YbZrWO6 (P4mm)

This crystal was modelled from YbHfWO6 (Pmm2; itself made from EuTa2O6 by substitution) by replacing Hf by Zr.

We optimised the atoms and lattice with plane-wave PBEsol in VASP, keeping the symmetry. We then ran r2SCAN (our DFT code) and PBE (our DFT code) on the result. For comparison we relaxed it with the machine-learned potential PET-OMat-S.

Computing times, on virtual CPUs of a shared Intel Xeon (Granite Rapids) server
Method | k-points | One run
PBEsol (VASP) | 9×9×4 | not given
PBE (our DFT code) | 9×9×4 | 7.1 min on 1 CPU
r2SCAN (our DFT code) | 9×9×4 | 7.5 min on 1 CPU
PET-OMat-S | n/a | under 1 s on 1 CPU
One run is the wall time to compute the 9-atom cell from scratch, at fixed geometry with those k-points, plus any analysis of its bands, orbitals and charges, which differs between methods.

A machine-learned potential finds that this structure, once disturbed, distorts and gains at least 110 meV per atom. The density of states is a broadened average over interpolated bands, and can be 20% or more from the value at the Fermi level itself. Spin-orbit coupling is left out of the properties listed below, though the crystal holds W. PBEsol: The 4f electrons are frozen in the core as in Yb2+, so there are no 4f levels or moments. PBEsol (VASP): With the Yb_2 pseudopotential, volumes can be far from those in all-electron runs with the same functional: YbO's is 5% smaller and YbF2's over 10% smaller, while YbS's is 4% larger.

The crystal is tetragonal (P4mm). Its primitive cell in POSCAR format:
YbZrWO6
1.0
3.8669 0 0
0 3.8669 0
0 0 8.1085
O Yb Zr W
6 1 1 1
Direct
0 0.5 0.2003
0 0.5 0.7627
0.5 0.5 0.523
0.5 0.5 0.9838
0.5 0 0.2003
0.5 0 0.7627
0 0 0.0379
0.5 0.5 0.2742
0.5 0.5 0.755

Property | Method and value
Band gap (eV) | PBEsol gives 0.26, r2SCAN gives 0.00, PBE gives 0.00
Formation energy (eV/atom) | PBEsol gives −2.984
Volume per atom (Å³) | PBEsol gives 13.47, PET-OMat-S gives 14.17
Density of states at E_F (states/eV per atom) | r2SCAN gives 0.62, PBE gives 0.62

In our DFT code, PBEsol gives a band gap of 0.00 eV.

At 0 K, PET-OMat-S finds it unstable, with imaginary vibration at the zone centre (down to 99i cm⁻¹).